Relaxed structures: Sr2Pd4CuSi3

In Sr2Pd4CuSi3, one Si atom in 12 (4-fold site) was replaced by Ga or Sb. All runs used one cell of 40 atoms, in which the atoms and the lattice relaxed.

Ga substituting for Si (4-fold site) in Sr2Pd4CuSi3 (P-4m2), 1 in 12, relaxed in r2SCAN:
{"group": "I-4m2", "cell": {"a": 8.605, "c": 20.046}, "sites": [["Cu", "8g", 0.2469, 0.2469, 0], ["Ga", "2a", 0, 0, 0], ["Pd", "2c", 0, 0.5, 0.25], ["Pd", "2d", 0, 0.5, 0.75], ["Pd", "4e", 0, 0, 0.2509], ["Pd", "8h", 0.2496, 0.2504, 0.25], ["Pd", "8i", 0, 0.2502, 0.4352], ["Pd", "8i", 0, 0.26, 0.9314], ["Si", "2b", 0, 0, 0.5], ["Si", "4f", 0, 0.5, 0.0013], ["Si", "8i", 0, 0.2493, 0.8099], ["Si", "8i", 0, 0.251, 0.3117], ["Sr", "8i", 0, 0.2478, 0.622], ["Sr", "8i", 0, 0.2497, 0.1225]]}

Ga substituting for Si (4-fold site) in Sr2Pd4CuSi3 (P-4m2), 1 in 12, relaxed in PBEsol:
{"group": "I-4m2", "cell": {"a": 8.513, "c": 19.99}, "sites": [["Cu", "8g", 0.2469, 0.2469, 0], ["Ga", "2a", 0, 0, 0], ["Pd", "2c", 0, 0.5, 0.25], ["Pd", "2d", 0, 0.5, 0.75], ["Pd", "4e", 0, 0, 0.251], ["Pd", "8h", 0.2493, 0.2507, 0.25], ["Pd", "8i", 0, 0.2501, 0.4349], ["Pd", "8i", 0, 0.2601, 0.931], ["Si", "2b", 0, 0, 0.5], ["Si", "4f", 0, 0.5, 0.0013], ["Si", "8i", 0, 0.2494, 0.8104], ["Si", "8i", 0, 0.251, 0.3124], ["Sr", "8i", 0, 0.2479, 0.6219], ["Sr", "8i", 0, 0.2495, 0.1223]]}

Sb substituting for Si (4-fold site) in Sr2Pd4CuSi3 (P-4m2), 1 in 12, relaxed in r2SCAN:
{"group": "I-4m2", "cell": {"a": 8.677, "c": 19.918}, "sites": [["Cu", "8g", 0.2483, 0.2483, 0], ["Pd", "2c", 0, 0.5, 0.25], ["Pd", "2d", 0, 0.5, 0.75], ["Pd", "4e", 0, 0, 0.2506], ["Pd", "8h", 0.2486, 0.2514, 0.25], ["Pd", "8i", 0, 0.2504, 0.4354], ["Pd", "8i", 0, 0.2653, 0.9298], ["Sb", "2a", 0, 0, 0], ["Si", "2b", 0, 0, 0.5], ["Si", "4f", 0, 0.5, 0.0002], ["Si", "8i", 0, 0.2499, 0.3113], ["Si", "8i", 0, 0.2507, 0.8086], ["Sr", "8i", 0, 0.2475, 0.6223], ["Sr", "8i", 0, 0.2525, 0.1238]]}

Sb substituting for Si (4-fold site) in Sr2Pd4CuSi3 (P-4m2), 1 in 12, relaxed in PBEsol:
{"group": "I-4m2", "cell": {"a": 8.577, "c": 19.896}, "sites": [["Cu", "8g", 0.2481, 0.2481, 0], ["Pd", "2c", 0, 0.5, 0.25], ["Pd", "2d", 0, 0.5, 0.75], ["Pd", "4e", 0, 0, 0.2507], ["Pd", "8h", 0.2483, 0.2517, 0.25], ["Pd", "8i", 0, 0.2503, 0.4351], ["Pd", "8i", 0, 0.2652, 0.9296], ["Sb", "2a", 0, 0, 0], ["Si", "2b", 0, 0, 0.5], ["Si", "4f", 0, 0.5, 0.0005], ["Si", "8i", 0, 0.2499, 0.3121], ["Si", "8i", 0, 0.2506, 0.8092], ["Sr", "8i", 0, 0.2475, 0.6221], ["Sr", "8i", 0, 0.2522, 0.1236]]}
